Crystal record: Au3Ga (Immm)

This crystal was modelled from Au3Al (Immm) by replacing Al by Ga.

We optimised the atoms and lattice with plane-wave r2SCAN in VASP, keeping the symmetry. For comparison we relaxed it with PBEsol (GPAW), the machine-learned potential MACE-MPA-0 and optB86b-vdW (VASP).

Computing times, on virtual CPUs of a shared Intel Xeon server
Method | k-points | One run
r2SCAN (VASP) | 10×10×10 | not given
PBEsol (GPAW) | 10×10×10 | 3.4 min on 2 CPUs
optB86b-vdW (VASP) | 10×10×10 | not given
MACE-MPA-0 | n/a | under 1 s on 1 CPU
One run is the wall time to compute the 4-atom cell from scratch, at fixed geometry with those k-points, plus any analysis of its bands, orbitals and charges, which differs between methods.

Optical values are for the mean permittivity over polarisations, from direct transitions, broadened by 0.1 eV or more, and lack excitons, local fields and phonons. They have a k-mesh of their own (18×18×18), which can leave them a few per cent off. Free electrons have Gaussian fillings of 0.2 eV here, and an assumed damping of 0.1 eV. In tests on known metals, the reflectance of orange or red light was typically 5 points off, but up to 30 in coloured ones such as copper and gold. In tests on known crystals, the index and extinction at 193 nm were typically 0.1 off, and at times 0.6. The Fermi velocity is from interpolated bands, which at times puts it 10 to 20% too low. The density of states is a broadened average over interpolated bands, and can be 20% or more from the value at the Fermi level itself.

Property | r2SCAN | PBEsol | MACE-MPA-0 | optB86b-vdW
Formation energy (eV/atom) | −0.071 | −0.128 | −0.093 | −0.093
Volume per atom (Å³) | 17.30 | 16.96 | 17.75 | 17.27
Reflectance at 589 nm (%) | 70.8 | 70.5 | n/a | n/a
Refractive index at 589 nm | 2.13 | 2.16 | n/a | n/a
Extinction coefficient at 193 nm | 1.73 | 1.85 | n/a | n/a
Bulk modulus (GPa) | n/a | n/a | 111 | n/a
Density of states at E_F (states/eV per atom) | 0.22 | 0.23 | n/a | 0.23
Mean Fermi velocity (10⁵ m/s) | 9.3 | 8.6 | n/a | 8.4

It has no band gap in r2SCAN.

At 0 K, MACE-MPA-0 finds a vibration that is very soft or unstable.

data_Au3Ga
_symmetry_space_group_name_H-M 'Immm'
_symmetry_Int_Tables_number 71
_cell_length_a 3.621
_cell_length_b 4.204
_cell_length_c 9.093
_cell_angle_alpha 90
_cell_angle_beta 90
_cell_angle_gamma 90
loop_
_atom_site_label
_atom_site_fract_x
_atom_site_fract_y
_atom_site_fract_z
Ga1 0 0 0.5
Au1 0 0 0
Au2 0 0.5 0.2174